Relaxed structures: RbInS2

One point defect at a time was put into RbInS2: S vacancy; In interstitial. The perfect cell has 32 atoms. Its lattice was held, and the atoms relaxed.

RbInS2 (I4/mcm), relaxed in r2SCAN+D3(BJ):
{"group": "I4/mcm", "cell": {"a": 7.978, "c": 6.754}, "sites": [["In", "4b", 0, 0.5, 0.25], ["Rb", "4a", 0, 0, 0.25], ["S", "8h", 0.163, 0.337, 0]]}

A neutral S vacancy in RbInS2 (I4/mcm), 32-atom cell, relaxed in r2SCAN:
{"group": "Imm2", "cell": {"a": 11.422, "b": 13.585, "c": 11.422}, "sites": [["In", "4d", 0, 0.1079, 0.9955], ["In", "4d", 0, 0.1252, 0.4998], ["In", "4d", 0, 0.3699, 0.9951], ["In", "4d", 0, 0.3747, 0.5029], ["Rb", "8e", 0.2428, 0.3728, 0.2473], ["Rb", "8e", 0.2483, 0.1244, 0.2514], ["S", "2a", 0, 0, 0.1806], ["S", "2b", 0, 0.5, 0.1536], ["S", "2b", 0, 0.5, 0.8378], ["S", "4c", 0.1607, 0, 0.5072], ["S", "4c", 0.1609, 0.5, 0.5], ["S", "4d", 0, 0.2485, 0.6629], ["S", "4d", 0, 0.2508, 0.3409], ["S", "8e", 0.1582, 0.2421, 0.9972]]}

A neutral S vacancy in RbInS2 (I4/mcm), 32-atom cell, relaxed in PBEsol:
{"group": "Imm2", "cell": {"a": 11.243, "b": 13.493, "c": 11.243}, "sites": [["In", "4d", 0, 0.1078, 0.9967], ["In", "4d", 0, 0.1251, 0.4989], ["In", "4d", 0, 0.3698, 0.9953], ["In", "4d", 0, 0.3747, 0.5021], ["Rb", "8e", 0.2436, 0.3727, 0.2471], ["Rb", "8e", 0.2487, 0.1244, 0.2514], ["S", "2a", 0, 0, 0.1849], ["S", "2b", 0, 0.5, 0.1562], ["S", "2b", 0, 0.5, 0.8354], ["S", "4c", 0.1635, 0, 0.507], ["S", "4c", 0.1638, 0.5, 0.4995], ["S", "4d", 0, 0.2486, 0.6648], ["S", "4d", 0, 0.2508, 0.3373], ["S", "8e", 0.1607, 0.2418, 0.9974]]}

A neutral S vacancy in RbInS2 (I4/mcm), 32-atom cell, relaxed in r2SCAN+D3(BJ):
{"group": "Imm2", "cell": {"a": 11.283, "b": 13.507, "c": 11.283}, "sites": [["In", "4d", 0, 0.1078, 0.9949], ["In", "4d", 0, 0.1252, 0.4986], ["In", "4d", 0, 0.37, 0.9959], ["In", "4d", 0, 0.3747, 0.5025], ["Rb", "8e", 0.2445, 0.3731, 0.2477], ["Rb", "8e", 0.2487, 0.1245, 0.2514], ["S", "2a", 0, 0, 0.1822], ["S", "2b", 0, 0.5, 0.1563], ["S", "2b", 0, 0.5, 0.8364], ["S", "4c", 0.1628, 0, 0.5066], ["S", "4c", 0.163, 0.5, 0.5001], ["S", "4d", 0, 0.2482, 0.6644], ["S", "4d", 0, 0.2511, 0.3382], ["S", "8e", 0.1602, 0.2421, 0.9975]]}

A neutral In interstitial in RbInS2 (I4/mcm), 32-atom cell, relaxed in r2SCAN:
33
Lattice="6.7923 -8.0767 0 -6.7923 0 8.0767 -6.7923 0 -8.0767" pbc="T T T"
S 0.03 -6.663 -5.479
In -1.638 -8.019 -4.305
In 1.833 -7.993 -4.15
Rb -5.025 -4.022 -4.068
Rb -1.698 -4.048 -4.048
S -6.751 -1.434 -3.121
S -3.202 -6.865 -2.689
S -3.51 -2.557 -1.436
S -6.779 -5.38 -1.319
S -0.243 -5.307 -1.269
In -8.49 -1.15 -1.15
In -5.238 -3.839 -0.121
In -1.819 -3.754 -0.071
Rb 5.094 -8.063 0.013
Rb 1.564 -8.036 -0.013
Rb -11.753 -0.013 0.04
In -8.551 -4.305 0.057
In 1.563 -4.15 0.084
Rb -1.698 -7.056 1.02
S -6.987 -2.689 1.212
S -0.08 -2.652 1.321
S 3.366 -5.479 1.413
S -3.588 -4.872 1.361
S -3.41 -1.319 2.696
S -9.946 -1.269 2.769
S 0.192 -6.715 3.205
Rb -1.698 -4.079 3.998
Rb -5.164 -4.068 4.054
In -4.951 -0.121 4.237
In -8.37 -0.071 4.323
S -3.316 -6.756 5.425
S -6.678 -1.436 5.52
S -3.438 -3.121 6.642

A neutral In interstitial in RbInS2 (I4/mcm), 32-atom cell, relaxed in PBEsol:
33
Lattice="6.7464 -7.9497 0 -6.7464 0 7.9497 -6.7464 0 -7.9497" pbc="T T T"
S 0.064 -6.545 -5.415
In -1.595 -7.904 -4.232
In 1.85 -7.871 -4.1
Rb -4.985 -3.966 -4.006
Rb -1.687 -3.993 -3.993
S -6.654 -1.421 -3.042
S -3.143 -6.743 -2.612
S -3.493 -2.472 -1.456
S -6.767 -5.31 -1.334
S -0.263 -5.262 -1.269
In -8.433 -1.109 -1.109
In -5.234 -3.751 -0.151
In -1.826 -3.681 -0.087
Rb 1.551 -7.915 -0.006
Rb 5.06 -7.931 0.019
In -8.525 -4.232 0.046
Rb -11.671 -0.006 0.034
In 1.523 -4.1 0.079
Rb -1.687 -6.916 1.034
S -6.976 -2.612 1.207
S -3.598 -4.794 1.335
S -0.087 -2.604 1.325
S 3.309 -5.415 1.405
S -3.353 -1.334 2.64
S -9.856 -1.269 2.687
S 0.225 -6.615 3.156
Rb -1.687 -4.01 3.94
Rb -5.135 -4.006 3.984
In -4.885 -0.151 4.199
In -8.294 -0.087 4.268
S -3.286 -6.625 5.346
S -6.627 -1.456 5.477
S -3.465 -3.042 6.529

A neutral In interstitial in RbInS2 (I4/mcm), 32-atom cell, relaxed in r2SCAN+D3(BJ):
33
Lattice="6.7536 -7.9784 0 -6.7536 0 7.9784 -6.7536 0 -7.9784" pbc="T T T"
S 0.03 -6.556 -5.44
In -1.624 -7.91 -4.259
In 1.829 -7.882 -4.117
Rb -4.991 -3.973 -4.019
Rb -1.688 -3.997 -3.997
S -6.695 -1.413 -3.076
S -3.18 -6.759 -2.636
S -3.485 -2.499 -1.443
S -6.748 -5.321 -1.326
S -0.241 -5.267 -1.274
In -8.442 -1.133 -1.133
In -5.215 -3.775 -0.135
In -1.809 -3.707 -0.08
Rb 5.065 -7.968 0.011
Rb 1.551 -7.938 -0.009
Rb -11.681 -0.009 0.04
In -8.506 -4.259 0.069
In 1.548 -4.117 0.097
Rb -1.688 -6.969 1.01
S -6.951 -2.636 1.22
S -3.582 -4.822 1.343
S -0.083 -2.612 1.325
S 3.347 -5.44 1.422
S -9.889 -1.274 2.711
S -3.383 -1.326 2.658
S 0.205 -6.635 3.156
Rb -1.688 -4.03 3.948
Rb -5.139 -4.019 4.005
In -4.915 -0.135 4.203
In -8.321 -0.08 4.272
S -3.294 -6.654 5.366
S -6.645 -1.443 5.479
S -3.436 -3.076 6.565
